Relaxed structures: Li2WO4

One point defect at a time was put into Li2WO4: O vacancy; O interstitial. The perfect cell has 28 atoms. Its lattice was held, and the atoms relaxed.

A neutral O vacancy in Li2WO4 (Fd-3m), 28-atom cell, relaxed in PBEsol (VASP):
27
Lattice="0 -4.2186 -4.2186 0 -4.2186 4.2186 -8.4371 0 0" pbc="T T T"
Li -7.118 -3.212 -3.212
O -5.161 -3.222 -3.222
O -7.387 -5.287 -3.139
O -3.127 -5.25 -3.108
W -2.401 -1.766 -1.766
O -7.387 -7.358 -1.069
O -5.313 -5.299 -1.081
O -1.043 -5.315 -1.096
O -7.433 -3.23 -1.089
Li -5.264 -3.188 -1.066
Li -7.394 -1.062 -1.062
O -3.127 -7.327 -1.032
Li -3.167 -5.262 -1.043
O -3.18 -3.181 -1.01
O -5.306 -1.014 -1.014
O -1.016 -0.952 -0.952
W -0.028 -4.27 -0.051
W -4.106 -0.053 -0.053
O -7.433 -5.307 0.989
Li -5.264 -5.285 1.03
O -3.18 -5.229 1.037
O -1.043 -3.22 0.998
O -5.316 -3.156 1.062
Li -3.216 -3.149 1.069
Li -1.039 -1.238 1.067
W -6.342 -2.115 2.104
Li -1.039 -3.152 2.981

A neutral O interstitial in Li2WO4 (Fd-3m), 28-atom cell, relaxed in PBEsol (VASP):
29
Lattice="0 -4.2186 -4.2186 0 -4.2186 4.2186 -8.4371 0 0" pbc="T T T"
W -4.252 -4.271 -4.143
Li -1.05 -5.27 -3.093
O -5.282 -3.274 -3.096
Li -7.379 -3.167 -3.065
O -7.39 -5.307 -3.033
O -0.959 -3.152 -3.043
W -2.079 -2.113 -2.091
W -6.312 -6.313 -2.019
O -3.133 -3.156 -1.075
O -7.313 -7.382 -0.977
Li -0.855 -7.371 -1.017
O -5.328 -5.217 -0.983
Li -3.177 -5.226 -1.018
O -1.01 -5.229 -0.96
O -7.397 -3.158 -0.969
Li -5.31 -3.172 -0.983
Li -7.368 -1.089 -0.974
O -1.061 -1.113 -1.012
O -5.283 -1.118 -0.945
O -2.699 -7.381 -0.392
W -8.416 -4.196 0.079
Li -3.096 -3.17 0.932
O -7.385 -5.247 1.107
Li -5.279 -5.202 1.132
O -3.112 -5.23 1.15
O -1.023 -3.171 1.127
O -5.38 -3.133 1.068
O -3.219 -1.11 1.1
O -3.789 -3.125 2.768
